Relaxed structures: Ge4SSe3

Sheets with different numbers of (001) layers were taken from layered Ge4SSe3, stacked as in the bulk. Indices refer to the conventional cell of the ordered crystal (Pmc21). Each sheet stands free in vacuum, and its atoms and in-plane lattice relaxed.

Ge4SSe3 (Pmc21), relaxed in rev-vdW-DF2 (VASP):
{"group": "Pmc2_1", "cell": {"a": 7.674, "b": 4.368, "c": 10.901}, "sites": [["Ge", "2a", 0, 0.3497, 0.627], ["Ge", "2b", 0.5, 0.36, 0.6233], ["Ge", "4c", 0.2411, 0.124, 0.3781], ["S", "2a", 0, 0.2481, 0.8481], ["Se", "2b", 0.5, 0.2612, 0.8561], ["Se", "4c", 0.248, 0.247, 0.1446]]}

A sheet of Ge4SSe3 (Pmc21), 1 layer, relaxed in rev-vdW-DF2 (VASP):
8
Lattice="4.2615 0 0 0 7.7882 0 0 0 15.7783" pbc="T T F"
Ge 3.681 1.881 6.644
Se 1.147 3.894 6.58
Ge 3.681 5.907 6.644
S 1.092 0 6.766
Ge 1.468 0 9.138
Ge 1.491 3.894 9.096
Se 3.258 1.946 9.154
Se 3.258 5.842 9.154

A sheet of Ge4SSe3 (Pmc21), 2 layers, relaxed in rev-vdW-DF2 (VASP):
16
Lattice="4.3457 0 0 0 7.7135 0 0 0 21.2289" pbc="T T F"
Ge 3.757 1.857 6.557
Ge 3.757 5.857 6.557
Se 1.117 3.857 6.655
S 1.056 0 6.829
Se 3.269 1.922 9.062
Se 3.269 5.792 9.062
Ge 1.506 0 9.221
Ge 1.523 3.857 9.191
Ge 0.582 1.864 12.021
Ge 0.582 5.85 12.021
Se 3.221 3.857 12.149
S 3.28 0 12.246
Se 1.081 1.917 14.55
Se 1.081 5.796 14.55
Ge 2.864 0 14.627
Ge 2.822 3.857 14.658
